Relaxed structures: CaTiPt2Sn

In CaTiPt2Sn, every Ti atom was replaced by V, Zr or Hf. Each began in the structure of CaTiPt2Sn, and the atoms and the lattice relaxed within its symmetry.

CaTiPt2Sn (I-4m2), relaxed in vdW-DF3-opt2 (Quantum ESPRESSO):
{"group": "I-4m2", "cell": {"a": 4.16, "c": 11.859}, "sites": [["Ca", "2a", 0, 0, 0], ["Pt", "4e", 0, 0, 0.3913], ["Sn", "2d", 0, 0.5, 0.75], ["Ti", "2c", 0, 0.5, 0.25]]}

CaTiPt2Sn (I-4m2), relaxed in optB86b-vdW (VASP):
{"group": "I-4m2", "cell": {"a": 4.165, "c": 11.861}, "sites": [["Ca", "2a", 0, 0, 0], ["Pt", "4e", 0, 0, 0.3915], ["Sn", "2d", 0, 0.5, 0.75], ["Ti", "2c", 0, 0.5, 0.25]]}

CaTiPt2Sn (I-4m2), relaxed in r2SCAN+SOC (our DFT code):
{"group": "I-4m2", "cell": {"a": 4.21, "c": 11.634}, "sites": [["Ca", "2a", 0, 0, 0], ["Pt", "4e", 0, 0, 0.3901], ["Sn", "2d", 0, 0.5, 0.75], ["Ti", "2c", 0, 0.5, 0.25]]}

CaTiPt2Sn (I-4m2), relaxed in rev-vdW-DF2 (CP2K):
{"group": "I-4m2", "cell": {"a": 4.214, "c": 11.862}, "sites": [["Ca", "2a", 0, 0, 0], ["Pt", "4e", 0, 0, 0.3911], ["Sn", "2d", 0, 0.5, 0.75], ["Ti", "2c", 0, 0.5, 0.25]]}

CaVPt2Sn (I-4m2), relaxed in PBEsol (our DFT code):
{"group": "I-4m2", "cell": {"a": 4.117, "c": 11.564}, "sites": [["Ca", "2a", 0, 0, 0], ["Pt", "4e", 0, 0, 0.3893], ["Sn", "2d", 0, 0.5, 0.75], ["V", "2c", 0, 0.5, 0.25]]}

CaVPt2Sn (I-4m2), relaxed in vdW-DF3-opt2 (Quantum ESPRESSO):
{"group": "I-4m2", "cell": {"a": 4.114, "c": 11.729}, "sites": [["Ca", "2a", 0, 0, 0], ["Pt", "4e", 0, 0, 0.3899], ["Sn", "2d", 0, 0.5, 0.75], ["V", "2c", 0, 0.5, 0.25]]}

CaVPt2Sn (I-4m2), relaxed in r2SCAN+SOC (our DFT code):
{"group": "I-4m2", "cell": {"a": 4.163, "c": 11.502}, "sites": [["Ca", "2a", 0, 0, 0], ["Pt", "4e", 0, 0, 0.3882], ["Sn", "2d", 0, 0.5, 0.75], ["V", "2c", 0, 0.5, 0.25]]}

CaVPt2Sn (I-4m2), relaxed in HSE06 (our DFT code):
{"group": "I-4m2", "cell": {"a": 4.065, "c": 11.965}, "sites": [["Ca", "2a", 0, 0, 0], ["Pt", "4e", 0, 0, 0.3898], ["Sn", "2d", 0, 0.5, 0.75], ["V", "2c", 0, 0.5, 0.25]]}

CaZrPt2Sn (I-4m2), relaxed in PBEsol (our DFT code):
{"group": "I-4m2", "cell": {"a": 4.275, "c": 11.845}, "sites": [["Ca", "2a", 0, 0, 0], ["Pt", "4e", 0, 0, 0.3925], ["Sn", "2d", 0, 0.5, 0.75], ["Zr", "2c", 0, 0.5, 0.25]]}

CaZrPt2Sn (I-4m2), relaxed in vdW-DF3-opt2 (Quantum ESPRESSO):
{"group": "I-4m2", "cell": {"a": 4.273, "c": 12.009}, "sites": [["Ca", "2a", 0, 0, 0], ["Pt", "4e", 0, 0, 0.3932], ["Sn", "2d", 0, 0.5, 0.75], ["Zr", "2c", 0, 0.5, 0.25]]}

CaZrPt2Sn (I-4m2), relaxed in r2SCAN+SOC (our DFT code):
{"group": "I-4m2", "cell": {"a": 4.318, "c": 11.824}, "sites": [["Ca", "2a", 0, 0, 0], ["Pt", "4e", 0, 0, 0.3923], ["Sn", "2d", 0, 0.5, 0.75], ["Zr", "2c", 0, 0.5, 0.25]]}

CaZrPt2Sn (I-4m2), relaxed in HSE06 (our DFT code):
{"group": "I-4m2", "cell": {"a": 4.303, "c": 11.898}, "sites": [["Ca", "2a", 0, 0, 0], ["Pt", "4e", 0, 0, 0.3921], ["Sn", "2d", 0, 0.5, 0.75], ["Zr", "2c", 0, 0.5, 0.25]]}

CaHfPt2Sn (I-4m2), relaxed in PBEsol (our DFT code):
{"group": "I-4m2", "cell": {"a": 4.278, "c": 11.758}, "sites": [["Ca", "2a", 0, 0, 0], ["Hf", "2c", 0, 0.5, 0.25], ["Pt", "4e", 0, 0, 0.3908], ["Sn", "2d", 0, 0.5, 0.75]]}

CaHfPt2Sn (I-4m2), relaxed in vdW-DF3-opt2 (Quantum ESPRESSO):
{"group": "I-4m2", "cell": {"a": 4.275, "c": 11.896}, "sites": [["Ca", "2a", 0, 0, 0], ["Hf", "2c", 0, 0.5, 0.25], ["Pt", "4e", 0, 0, 0.3912], ["Sn", "2d", 0, 0.5, 0.75]]}

CaHfPt2Sn (I-4m2), relaxed in optB86b-vdW (VASP):
{"group": "I-4m2", "cell": {"a": 4.282, "c": 11.897}, "sites": [["Ca", "2a", 0, 0, 0], ["Hf", "2c", 0, 0.5, 0.25], ["Pt", "4e", 0, 0, 0.3913], ["Sn", "2d", 0, 0.5, 0.75]]}

CaHfPt2Sn (I-4m2), relaxed in r2SCAN+SOC (our DFT code):
{"group": "I-4m2", "cell": {"a": 4.315, "c": 11.73}, "sites": [["Ca", "2a", 0, 0, 0], ["Hf", "2c", 0, 0.5, 0.25], ["Pt", "4e", 0, 0, 0.3906], ["Sn", "2d", 0, 0.5, 0.75]]}

CaHfPt2Sn (I-4m2), relaxed in HISS (our DFT code):
{"group": "I-4m2", "cell": {"a": 4.306, "c": 11.782}, "sites": [["Ca", "2a", 0, 0, 0], ["Hf", "2c", 0, 0.5, 0.25], ["Pt", "4e", 0, 0, 0.3903], ["Sn", "2d", 0, 0.5, 0.75]]}

CaHfPt2Sn (I-4m2), relaxed in HSE06 (our DFT code):
{"group": "I-4m2", "cell": {"a": 4.313, "c": 11.806}, "sites": [["Ca", "2a", 0, 0, 0], ["Hf", "2c", 0, 0.5, 0.25], ["Pt", "4e", 0, 0, 0.3904], ["Sn", "2d", 0, 0.5, 0.75]]}

CaHfPt2Sn (I-4m2), relaxed in rev-vdW-DF2 (CP2K):
{"group": "I-4m2", "cell": {"a": 4.33, "c": 11.877}, "sites": [["Ca", "2a", 0, 0, 0], ["Hf", "2c", 0, 0.5, 0.25], ["Pt", "4e", 0, 0, 0.3907], ["Sn", "2d", 0, 0.5, 0.75]]}

CaHfPt2Sn (I-4m2), held on the lattice of CaTiPt2Sn, relaxed in r2SCAN (our DFT code):
{"group": "I-4m2", "cell": {"a": 4.198, "c": 11.724}, "sites": [["Ca", "2a", 0, 0, 0], ["Hf", "2c", 0, 0.5, 0.25], ["Pt", "4e", 0, 0, 0.3923], ["Sn", "2d", 0, 0.5, 0.75]]}

CaHfPt2Sn (I-4m2), held on the lattice of CaTiPt2Sn, relaxed in PBEsol (our DFT code):
{"group": "I-4m2", "cell": {"a": 4.164, "c": 11.694}, "sites": [["Ca", "2a", 0, 0, 0], ["Hf", "2c", 0, 0.5, 0.25], ["Pt", "4e", 0, 0, 0.3926], ["Sn", "2d", 0, 0.5, 0.75]]}

CaHfPt2Sn (I-4m2), held on the lattice of CaTiPt2Sn, relaxed in vdW-DF3-opt2 (Quantum ESPRESSO):
{"group": "I-4m2", "cell": {"a": 4.16, "c": 11.859}, "sites": [["Ca", "2a", 0, 0, 0], ["Hf", "2c", 0, 0.5, 0.25], ["Pt", "4e", 0, 0, 0.3931], ["Sn", "2d", 0, 0.5, 0.75]]}

CaHfPt2Sn (I-4m2), held on the lattice of CaTiPt2Sn, relaxed in r2SCAN+SOC (our DFT code):
{"group": "I-4m2", "cell": {"a": 4.21, "c": 11.634}, "sites": [["Ca", "2a", 0, 0, 0], ["Hf", "2c", 0, 0.5, 0.25], ["Pt", "4e", 0, 0, 0.392], ["Sn", "2d", 0, 0.5, 0.75]]}

CaHfPt2Sn (I-4m2), held on the lattice of CaTiPt2Sn, relaxed in HSE06 (our DFT code):
{"group": "I-4m2", "cell": {"a": 4.186, "c": 11.749}, "sites": [["Ca", "2a", 0, 0, 0], ["Hf", "2c", 0, 0.5, 0.25], ["Pt", "4e", 0, 0, 0.3925], ["Sn", "2d", 0, 0.5, 0.75]]}
